Crystal record: La2Te2HF (P-6m2)

La2Te2HF was derived from La2Se2HF (P-6m2) by replacing Se by Te.

How was it computed?
Our DFT code relaxed the cell in HSE06, with our DFT code's soft PAW datasets, plane waves to 420 eV, Gaussian smearing of 0.02 eV. A copy was also relaxed with r2SCAN (our DFT code) and the machine-learned potential PET-MAD-S 1.6+D3(BJ).

Computing times, on virtual CPUs of a shared AMD EPYC server
Method | k-points | One run
HSE06 (our DFT code) | 8×8×4 | 41 s on 4 CPUs
r2SCAN (our DFT code) | 8×8×4 | 38 s on 1 CPU
rSCAN (VASP) | 8×8×4 | not given
TASK (VASP) | 8×8×4 | not given
DD-r2SCANH (our DFT code) | 4×4×2 | 54 s on 1 CPU
PET-MAD-S 1.6+D3(BJ) | n/a | under 1 s on 1 CPU
One run is the wall time to compute the 6-atom cell from scratch, at fixed geometry with those k-points, plus any analysis of its bands, orbitals and charges, which differs between methods. One run of DD-r2SCANH (our DFT code) leaves out the run for its permittivity.

Spin-orbit coupling is left out of the properties listed below, though the crystal holds Te.

What does the calculation predict?
Property | HSE06 | r2SCAN | PET-MAD-S 1.6+D3(BJ)
Band gap (eV) | 2.23 | 1.84 | n/a
Formation energy (eV/atom) | −2.217 | −2.271 | −2.320
Volume per atom (Å³) | 23.43 | 23.72 | 23.33
Bulk modulus (GPa) | 68 | 68 | 70
Harmonic-mean electron mass (m_e) | 0.286 | 0.373 | n/a
Harmonic-mean hole mass (m_e) | 0.58 | 0.65 | n/a

In HSE06 the gap is indirect. In VASP, PBEsol gives a harmonic-mean hole mass of 0.74 m_e (while in our DFT code it gives 0.59 m_e). Local-orbital BLYP in the program SIESTA disagrees on the harmonic-mean electron mass, giving 0.635 m_e. TASK in the program GPAW has no result, as it didn't converge within the allowed steps.

What is known of its stability?
At 0 K, PBEsol in our DFT code finds no imaginary vibration at the zone centre.

Where are the atoms?
The crystal is hexagonal (P-6m2). Its primitive cell in extended XYZ format, in Å:
6
Lattice="4.268 0 0 -2.134 3.6962 0 0 0 8.9124" pbc="T T T"
H 0 0 4.456
F 0 2.464 0
Te 2.134 1.232 2.278
Te 2.134 1.232 6.635
La 0 0 0
La 0 2.464 4.456